Crystal record: Sc4CO (P2/m)

This crystal was built from Sc4CN (P2/m) by replacing N by O.

Method
The geometry is from r2SCAN (our DFT code, 500 eV cutoff) under symmetry constraints. Values from PBEsol (our DFT code) follow a separate relaxation.

Computing times, on virtual CPUs of a shared AMD EPYC server
Method | k-points | One run
r2SCAN (our DFT code) | 7×12×7 | 49 s on 1 CPU
PBEsol (our DFT code) | 7×12×7 | 37 s on 1 CPU
r2SCAN (our DFT code, second run) | 7×12×7 | 99 s on 1 CPU
One run is the wall time to compute the 6-atom cell from scratch, at fixed geometry with those k-points, plus any analysis of its bands, orbitals and charges, which differs between methods.

The formation energy's elemental references include diamond-cubic C. The plasma energy is the unscreened one, from the bands' slopes on the Fermi surface, which was sampled on a fine grid of its own, and not on the k-mesh. It is not the plasmon's energy, which is shifted by transitions between bands. Among metals that have been measured, Drude fits to optical data mostly come within 10% of such values for simple and noble metals. They are up to about 40% lower for transition metals and their compounds, and lower still for strongly correlated ones. The mean over directions is a root mean square. The product ρλ of resistivity and mean free path follows from the Fermi surface alone, which was sampled on a fine grid of its own, and not on the k-mesh. It assumes one mean free path λ for all electrons, and gives neither ρ nor λ by itself. The smaller it is, the less resistivity a thin film's or wire's surfaces add. As a guide to real films it is rough: among metals that have been measured, fits to resistivity against thickness match it for some, and are larger for most, at times tenfold. The mean over directions is a harmonic one.

Structure
The crystal is monoclinic (P2/m). Its primitive cell in POSCAR format:
Sc4CO
1.0
5.4056 0 0.1286
0 3.2956 0
0.0614 0 5.5971
C O Sc
1 1 4
Direct
0 0 0
0 0.5 0.5
0.2295 0 0.3248
0.7705 0 0.6752
0.2302 0.5 0.8263
0.7698 0.5 0.1737

Properties
Property | r2SCAN | PBEsol
Formation energy (eV/atom) | −1.388 | −1.293
Volume per atom (Å³) | 16.61 | 16.15
Drude plasma energy (mean over directions), in eV | 2.84 | 2.95
Resistivity times mean free path, ρλ (mean over directions), in 10⁻¹⁶ Ω m² | 15.9 | 14.3

It has no band gap in r2SCAN, and the states at the Fermi level are mainly Sc d. GAM in the program VASP has no result, as it relaxes the parent to another structure. The hybrid HISS in our DFT code has no result, as it relaxes the crystal to another structure.

Stability
At 0 K, PBEsol finds no imaginary vibration in a supercell of 96 atoms.